Crystal record: NaSrSeBr (R3m)

This crystal was modelled from KSrSeBr (R3m) by replacing K by Na.

Method
The geometry is from r2SCAN (VASP, 450 eV cutoff) under symmetry constraints. Single-point runs followed with G0W0@HSE06 (VASP).

Computing times, on virtual CPUs of a shared Intel Xeon server
Method | k-points | One run
r2SCAN (VASP) | 8×8×8 | 97 s on 1 CPU
SCAN (VASP) | 8×8×8 | 2.8 min on 1 CPU
MVS (VASP) | 8×8×8 | 93 s on 1 CPU
M06 (VASP) | 4×4×4 | 4.1 min on 2 CPUs
HSE06 (VASP) | 4×4×4 | 3.3 min on 2 CPUs
G0W0@HSE06 (VASP) | 3×3×3 | 5.1 min on 12 CPUs
evGW0@r2SCAN (VASP) | 3×3×3 | 4.1 min on 6 CPUs
G0W0+BSE (VASP) | 6×6×6 | 7 min on 16 CPUs
One run is the wall time to compute the 4-atom cell from scratch, at fixed geometry with those k-points, plus any analysis of its bands, orbitals and charges, which differs between methods. The time of a method with +BSE in its name includes its semilocal bands and screening, but not the run whose gap it borrows.

The G0W0@HSE06 gap is rough, as its basis and k-mesh aren't fully converged. The formation energy's elemental references include the Br2 molecule. For the thermal conductivity, force constants were fitted to randomly displaced supercells, with k-meshes of their own, for the phonons' Boltzmann equation with three-phonon, four-phonon and isotope scattering. The crystal is perfect, ordered and at its 0 K volume, and conduction and scattering by electrons are left out. With r2SCAN or PBEsol, half of about 90 measured crystals came within a fifth and nine in ten within a factor of 2, not counting the softest and most anharmonic, for which no value is given. Heat that tunnels between modes is added, by Wigner's formula. Where no program gave Born charges under r2SCAN, PBEsol's were used, which in eleven tests changed a value by up to 4%. Where vibrations are sensitive to thermal motion, as here, PBEsol has typically come out a sixth too low. A learned potential lacks long-range dipole forces, and is typically 10 to 25% from DFT.

Structure
The crystal is trigonal (R3m). Its primitive cell in extended XYZ format, in Å:
4
Lattice="4.4282 0 0 -2.2141 -3.8349 0 0 2.5566 -7.0339" pbc="T T T"
Na 0 0 -0.083
Se 2.214 -1.278 -1.581
Br 0 0 -5.112
Sr 0 -2.557 -3.165

Properties
Property | r2SCAN | G0W0@HSE06
Band gap (eV) | 3.35 | 4.72
Formation energy (eV/atom) | −2.049 | n/a
Volume per atom (Å³) | 29.86 | n/a
Mean lattice thermal conductivity at 300 K (W/(m K)) | 1.41 | n/a

In r2SCAN the gap is direct; the valence edge is mainly Se p; the conduction edge is mainly Br s, Se s and Na s. The self-consistent evGW0@r2SCAN in the program VASP gives a band gap of 4.76 eV. Excitons were added by the Bethe-Salpeter equation (G0W0+BSE, in VASP), on r2SCAN bands moved rigidly to the gap of G0W0@HSE06. The equation's k-mesh and limited bands can put its refractive index 5% off, or 10% near the absorption edge. Too narrow a borrowed gap puts the excitons too low by as much, and an index too high. In G0W0+BSE, the mean refractive index at 589 nm is 2.04.

Stability
At 0 K, PBEsol in the program Quantum ESPRESSO finds no imaginary vibration at the zone centre.